HfZrV2S8 (P2/m)

The starting structure is that of HfS2 (P-3m1), with 1/2 of the Hf replaced by V and 1/4 of the Hf replaced by Zr in one ordered arrangement.

Structure relaxed by PBE+D3(BJ) in the program VASP.

Computing times, on virtual CPUs of a shared server
Method | k-points | One run
PBE+D3(BJ) (VASP) | 6×10×3 | 3.9 min on 12 CPUs
TPSS (VASP) | 6×10×3 | 38 min on 8 CPUs
One run is the wall time to compute the 12-atom cell from scratch, at fixed geometry with those k-points, plus any analysis of its bands, orbitals and charges, which differs between methods.

The density of states is a broadened average over interpolated bands, and can be 20% or more from the value at the Fermi level itself. The formation energy's elemental references include the S8 molecule. The spins were started parallel, and another order may lie lower. The k-mesh alone can make changes of about 3% in the density of states, so its trend here is hardly resolved.

The crystal is monoclinic (P2/m). Its primitive cell in fractional coordinates:
a, b, c = 5.929, 3.412, 11.14 Å; α, β, γ = 90°, 90.19°, 90°
S 0.147 0.5 0.3722
S 0.3193 0 0.1329
S 0.1495 0.5 0.8728
S 0.3158 0 0.6344
S 0.6842 0 0.3656
S 0.8505 0.5 0.1272
S 0.6807 0 0.8671
S 0.853 0.5 0.6278
V 0 0 0
V 0 0 0.5
Zr 0.5 0.5 0.5
Hf 0.5 0.5 0

Formation energy (eV/atom): PBE+D3(BJ) gives −1.248
Spin moment per atom (μB): PBE+D3(BJ) gives 0.17
Volume per atom (Å³): PBE+D3(BJ) gives 18.78
Density of states within 0.4 eV of E_F (states/eV per atom): PBE+D3(BJ) gives 0.49

It has no band gap in PBE+D3(BJ), and the states at the Fermi level are mainly V d and S p.